Relaxed structures: CdZn3O4

In CdZn3O4, one O atom in 16 (site 1 of 4) was replaced by F or As. All runs used one cell of 32 atoms, in which the atoms and the lattice relaxed.

F substituting for O (site 1 of 4) in CdZn3O4 (P21), 1 in 16, relaxed in r2SCAN:
32
Lattice="-5.8156 -5.4143 -0.0003 5.8146 -5.4131 -0.0141 -0.0086 -5.4053 6.7531" pbc="T T T"
O -3.425 -7.178 0.707
O 2.427 -7.127 0.664
O 0.452 -9.141 0.839
Zn 2.47 -9.141 0.814
Zn 0.44 -7.088 0.789
O 0.394 -3.734 0.791
Zn 0.409 -1.686 0.809
Zn 2.346 -3.722 0.936
O -2.423 -9.775 2.375
Zn -0.444 -9.814 2.448
Cd -2.372 -6.484 2.434
O -2.33 -4.197 2.41
O -0.251 -11.817 2.493
O -0.162 -6.353 2.515
Zn -0.351 -4.332 2.523
Cd 3.342 -6.648 2.575
Cd 2.254 -9.495 4.173
O 0.07 -9.115 4.225
O -5.498 -9.033 4.23
Cd -3.252 -9.012 4.212
Zn 0.39 -7.123 4.235
Zn 0.363 -12.424 4.253
O 2.355 -12.032 4.337
O 2.354 -7.227 4.391
Zn -0.171 -15.239 5.899
Zn 3.444 -11.954 5.935
Zn -2.512 -11.902 5.893
O -0.494 -11.876 5.926
O -0.433 -6.38 5.901
O -2.504 -9.89 6.02
Zn -0.515 -9.85 5.955
F 3.476 -9.762 6.102

F substituting for O (site 1 of 4) in CdZn3O4 (P21), 1 in 16, relaxed in PBEsol:
32
Lattice="-5.7961 -5.4432 0.0017 5.7979 -5.4449 -0.0151 -0.009 -5.4361 6.7223" pbc="T T T"
O -3.416 -7.218 0.704
O 2.425 -7.183 0.667
O 0.455 -9.186 0.835
Zn 2.475 -9.191 0.81
Zn 0.436 -7.138 0.784
O 0.39 -3.743 0.791
Zn 0.398 -1.7 0.812
Zn 2.343 -3.728 0.937
Zn -0.433 -9.87 2.44
O -2.413 -9.828 2.374
Cd -2.367 -6.522 2.425
O -2.321 -4.254 2.399
O -0.263 -11.873 2.483
O -0.162 -6.389 2.503
Zn -0.344 -4.368 2.514
Cd 3.315 -6.651 2.564
Cd 2.256 -9.534 4.142
Zn 0.355 -12.5 4.231
O 0.084 -9.162 4.208
O -5.478 -9.077 4.212
Cd -3.237 -9.041 4.198
Zn 0.387 -7.169 4.216
O 2.345 -12.118 4.313
O 2.351 -7.277 4.365
Zn -0.155 -15.336 5.871
Zn -2.507 -11.959 5.864
Zn 3.431 -12.021 5.907
O -0.491 -11.933 5.9
Zn -0.504 -9.911 5.929
O -0.43 -6.411 5.873
O -2.495 -9.951 5.986
F 3.458 -9.833 6.073

As substituting for O (site 1 of 4) in CdZn3O4 (P21), 1 in 16, spin-polarized, relaxed in r2SCAN:
32
Lattice="-5.9393 -5.3264 0.0047 6.041 -5.4234 -0.0085 0.0418 -5.3736 6.7518" pbc="T T T"
O 2.579 -7.133 0.675
Zn 0.571 -7.102 0.774
O -3.579 -7.02 0.783
Zn -3.3 -3.701 0.781
Zn 0.379 -1.667 0.839
O 0.741 -9.169 0.915
O 0.375 -3.713 0.873
Zn 2.289 -3.701 1.088
Zn -0.383 -9.727 2.424
O -2.357 -9.593 2.366
O -0.234 -6.384 2.444
O -2.375 -4.175 2.421
Cd 3.559 -6.584 2.515
Cd -2.446 -6.478 2.525
O -0.169 -11.752 2.568
Zn -0.411 -4.363 2.553
Cd 2.257 -9.12 3.971
O 0.118 -8.986 4.186
Zn 0.386 -6.961 4.221
O 0.448 -3.753 4.199
Zn 0.588 -12.47 4.274
Cd -3.288 -9.3 4.301
O 2.341 -6.635 4.29
O -3.448 -6.996 4.367
Zn -2.417 -11.936 5.926
O -0.268 -11.793 5.905
Zn 3.533 -11.71 5.912
Zn -0.355 -9.797 5.941
As 3.772 -9.243 5.934
O -0.433 -6.44 5.932
Zn 0.102 -15.228 5.967
O -2.32 -9.919 6.103

As substituting for O (site 1 of 4) in CdZn3O4 (P21), 1 in 16, spin-polarized, relaxed in PBEsol:
32
Lattice="-5.8861 -5.4157 0.0038 5.9795 -5.506 -0.0297 0.0263 -5.4457 6.6918" pbc="T T T"
O 2.549 -7.25 0.619
Zn 0.537 -7.253 0.752
O -3.581 -7.125 0.774
Zn -3.24 -3.726 0.785
Zn 0.322 -1.711 0.833
O 0.738 -9.304 0.89
O 0.343 -3.756 0.852
Zn 2.262 -3.715 1.049
O -2.362 -9.78 2.334
Zn -0.377 -9.918 2.378
O -0.233 -6.474 2.414
O -2.337 -4.242 2.418
O -0.222 -11.936 2.52
Cd 3.445 -6.635 2.48
Cd -2.448 -6.499 2.465
Zn -0.371 -4.447 2.548
Cd 2.246 -9.314 3.971
O 0.093 -9.156 4.144
Zn 0.529 -12.667 4.209
O -5.38 -9.195 4.158
Zn 0.347 -7.132 4.168
Cd -3.161 -9.246 4.257
O -3.443 -7.022 4.31
O 2.313 -6.948 4.257
O -0.327 -11.983 5.841
Zn 3.469 -11.809 5.835
Zn 0.158 -15.493 5.866
Zn -2.446 -12.104 5.867
Zn -0.369 -9.985 5.889
As 3.789 -9.365 5.924
O -0.442 -6.511 5.854
O -2.351 -10.087 6.03
